Relaxed structures: NiAsO4

Films of NiAsO4 were cut with (100) or (110) faces. Each has the bulk's composition, and bare surfaces. Indices refer to the conventional cell of the ordered crystal (I41md). The in-plane lattice was held at the bulk's, and all atoms relaxed.

NiAsO4 (I41md), spin-polarized, relaxed in r2SCAN+rVV10:
{"group": "I4_1md", "cell": {"a": 6.212, "c": 5.694}, "sites": [["As", "4a", 0, 0, 0.2383], ["Ni", "4a", 0, 0, 0.7511], ["O", "8b", 0, 0.1901, 0.003], ["O", "8b", 0, 0.1908, 0.4841]]}

The (100) surface of NiAsO4 (I41md), 9.3 Å film, spin-polarized, relaxed in r2SCAN:
36
Lattice="6.2468 0 0 0 5.6892 0 0 0 21.6071" pbc="T T F"
O 0 1.429 6.437
O 0 4.38 6.529
O 1.962 2.801 7.509
O 4.285 2.801 7.509
As 0 0.077 7.565
O 1.97 0.124 7.578
O 4.276 0.124 7.578
Ni 0 2.843 7.645
Ni 3.123 4.28 7.66
As 3.123 1.485 7.846
O 0 1.39 8.819
O 0 4.327 8.911
O 3.123 1.521 9.627
O 3.123 4.238 9.6
Ni 0 1.398 10.804
O 1.217 2.898 10.804
O 5.03 2.898 10.804
As 3.123 2.953 10.804
As 0 4.319 10.804
O 1.187 5.671 10.804
Ni 3.123 5.668 10.804
O 5.06 5.671 10.804
O 3.123 1.521 11.98
O 3.123 4.238 12.007
O 0 4.327 12.696
O 0 1.39 12.788
As 3.123 1.485 13.762
Ni 3.123 4.28 13.947
As 0 0.077 14.042
O 1.97 0.124 14.029
O 4.276 0.124 14.029
Ni 0 2.843 13.962
O 1.962 2.801 14.098
O 4.285 2.801 14.098
O 0 4.38 15.078
O 0 1.429 15.17

The (100) surface of NiAsO4 (I41md), 9.3 Å film, spin-polarized, relaxed in PBEsol:
36
Lattice="6.2253 0 0 0 5.721 0 0 0 21.6071" pbc="T T F"
O 0 1.451 6.469
O 0 4.388 6.533
O 1.95 2.844 7.501
O 4.275 2.844 7.501
As 0 0.069 7.577
O 1.967 0.099 7.564
O 4.258 0.099 7.564
Ni 0 2.867 7.671
Ni 3.113 4.3 7.668
As 3.113 1.494 7.835
O 0 1.404 8.854
O 0 4.346 8.908
O 3.113 1.513 9.629
O 3.113 4.291 9.595
Ni 0 1.405 10.804
O 1.206 2.905 10.804
O 5.02 2.905 10.804
As 3.113 2.966 10.804
As 0 4.338 10.804
O 1.199 5.709 10.804
Ni 3.113 5.691 10.804
O 5.026 5.709 10.804
O 3.113 1.513 11.978
O 3.113 4.291 12.012
O 0 4.346 12.699
O 0 1.404 12.753
As 3.113 1.494 13.772
Ni 0 2.867 13.936
Ni 3.113 4.3 13.939
As 0 0.069 14.03
O 1.967 0.099 14.043
O 4.258 0.099 14.043
O 1.95 2.844 14.107
O 4.275 2.844 14.107
O 0 1.451 15.139
O 0 4.388 15.074

The (100) surface of NiAsO4 (I41md), 9.3 Å film, spin-polarized, relaxed in r2SCAN+rVV10:
36
Lattice="6.2125 0 0 0 5.6939 0 0 0 21.6071" pbc="T T F"
O 0 1.434 6.451
O 0 4.384 6.54
O 1.946 2.803 7.517
O 4.266 2.803 7.517
As 0 0.077 7.577
O 1.956 0.124 7.593
O 4.257 0.124 7.593
Ni 0 2.847 7.657
Ni 3.106 4.283 7.667
As 3.106 1.487 7.858
O 0 1.392 8.833
O 0 4.33 8.918
O 3.106 1.523 9.631
O 3.106 4.236 9.598
Ni 0 1.398 10.804
O 1.21 2.9 10.804
O 5.002 2.9 10.804
As 3.106 2.958 10.804
As 0 4.321 10.804
O 1.185 5.676 10.804
Ni 3.106 5.671 10.804
O 5.027 5.676 10.804
O 3.106 1.523 11.976
O 3.106 4.236 12.009
O 0 4.33 12.689
O 0 1.392 12.774
As 3.106 1.487 13.749
Ni 0 2.847 13.95
Ni 3.106 4.283 13.94
As 0 0.077 14.03
O 1.956 0.124 14.014
O 4.257 0.124 14.014
O 1.946 2.803 14.09
O 4.266 2.803 14.09
O 0 4.384 15.067
O 0 1.434 15.156

The (110) surface of NiAsO4 (I41md), 13.2 Å film, spin-polarized, relaxed in r2SCAN:
36
Lattice="5.2538 -0.019 0 -2.1562 4.791 0 0 0 25.6925" pbc="T T F"
O 2.001 0.413 6.387
O 3.708 2.864 6.422
Ni 3.424 1.197 7.315
As -0.396 3.763 7.351
O 1.236 4.228 7.98
O -0.266 1.955 8.144
O 2.255 1.881 8.733
O -1.383 4.397 8.724
As 0.756 1.291 9.518
Ni 2.299 3.568 9.509
O 4.556 0.512 10.349
O 0.8 2.87 10.346
O 1.921 0.545 10.922
O 3.436 2.828 10.914
As 3.404 1.241 11.736
Ni -0.336 3.594 11.747
O -0.402 1.916 12.553
O 1.204 4.404 12.574
O 2.282 2.009 13.119
O -1.48 4.312 13.139
Ni 0.742 1.198 13.945
As 2.326 3.637 13.957
O 4.514 0.433 14.779
O 0.843 2.94 14.77
O 1.878 0.475 15.347
O 3.478 2.907 15.343
Ni 3.377 1.173 16.183
As -0.322 3.687 16.174
O -0.305 2.001 16.969
O 1.177 4.276 16.96
O -1.344 4.351 17.548
O 2.314 1.832 17.713
As 0.682 1.368 18.342
Ni 2.346 3.593 18.378
O 4.786 0.469 19.27
O 0.923 2.809 19.305

The (110) surface of NiAsO4 (I41md), 13.2 Å film, spin-polarized, relaxed in PBEsol:
36
Lattice="5.2497 0.0026 0 -2.1348 4.7961 0 0 0 25.6925" pbc="T T F"
O 2.013 0.421 6.406
O 3.688 2.876 6.436
Ni 3.419 1.217 7.34
As -0.374 3.753 7.355
O 1.296 4.246 7.981
O -0.231 1.937 8.101
O 2.302 1.891 8.769
O -1.353 4.384 8.752
As 0.762 1.294 9.53
Ni 2.304 3.597 9.508
O 4.522 0.539 10.325
O 0.777 2.915 10.32
O 1.889 0.561 10.948
O 3.417 2.885 10.933
As 3.4 1.268 11.739
Ni -0.325 3.607 11.748
O -0.359 1.912 12.529
O 1.228 4.408 12.551
O 2.295 2.01 13.141
O -1.426 4.31 13.164
Ni 0.743 1.209 13.945
As 2.333 3.666 13.954
O 0.822 2.959 14.745
O 4.484 0.487 14.759
O 1.844 0.517 15.372
O 3.455 2.937 15.368
Ni 3.372 1.198 16.185
As -0.305 3.692 16.162
O -0.286 1.986 16.941
O 1.234 4.289 16.923
O -1.298 4.335 17.591
O 2.364 1.848 17.712
As 0.693 1.355 18.337
Ni 2.352 3.615 18.353
O 4.755 0.478 19.257
O 0.946 2.819 19.286

The (110) surface of NiAsO4 (I41md), 13.2 Å film, spin-polarized, relaxed in r2SCAN+rVV10:
36
Lattice="5.2348 -0.0039 0 -2.1346 4.7798 0 0 0 25.6925" pbc="T T F"
O 1.991 0.421 6.41
O 3.694 2.877 6.445
Ni 3.417 1.206 7.332
As -0.382 3.756 7.369
O 1.254 4.224 7.994
O -0.253 1.95 8.156
O -1.358 4.385 8.747
O 2.261 1.881 8.754
As 0.761 1.29 9.536
Ni 2.3 3.572 9.522
O 4.533 0.528 10.357
O 0.796 2.875 10.354
O 1.907 0.554 10.934
O 3.423 2.841 10.924
As 3.395 1.25 11.74
Ni -0.326 3.588 11.752
O -0.388 1.908 12.553
O 1.217 4.399 12.573
O 2.284 2.009 13.12
O -1.456 4.298 13.14
Ni 0.742 1.198 13.941
As 2.328 3.64 13.952
O 4.49 0.451 14.768
O 0.839 2.944 14.759
O 1.863 0.485 15.339
O 3.465 2.918 15.335
Ni 3.367 1.182 16.17
As -0.306 3.68 16.156
O -0.291 1.995 16.946
O 1.194 4.271 16.939
O -1.32 4.34 17.536
O 2.321 1.834 17.699
As 0.685 1.366 18.324
Ni 2.35 3.596 18.361
O 4.762 0.487 19.248
O 0.923 2.811 19.283
